Relaxed structures: MgZn4O5

In MgZn4O5, every Zn atom was replaced by Cu, Cd or Sn. Each began in the structure of MgZn4O5, and the atoms and the lattice relaxed within its symmetry.

MgSn4O5 (P63mc), held on the lattice of MgZn4O5, relaxed in PBEsol (VASP):
{"group": "P6_3mc", "cell": {"a": 3.248, "c": 25.956}, "sites": [["Mg", "2b", "1/3", "2/3", 0.7893], ["O", "2b", "1/3", "2/3", 0.1182], ["O", "2b", "1/3", "2/3", 0.2731], ["O", "2b", "1/3", "2/3", 0.4582], ["O", "2b", "1/3", "2/3", 0.7111], ["O", "2b", "1/3", "2/3", 0.9069], ["Sn", "2b", "1/3", "2/3", 0.1928], ["Sn", "2b", "1/3", "2/3", 0.3724], ["Sn", "2b", "1/3", "2/3", 0.5739], ["Sn", "2b", "1/3", "2/3", 0.9908]]}
